Relaxed structures: In2PSb

In In2PSb, every Sb atom was replaced by As or Bi. Each began in the structure of In2PSb, and the atoms and the lattice relaxed within its symmetry.

In2PAs (R3m), held on the lattice of In2PSb, relaxed in PBEsol (GPAW):
{"group": "R3m", "cell": {"a": 4.366, "c": 21.514}, "sites": [["As", "3a", 0, 0, 0.6248], ["In", "3a", 0, 0, 0.0024], ["In", "3a", 0, 0, 0.4979], ["P", "3a", 0, 0, 0.1249]]}
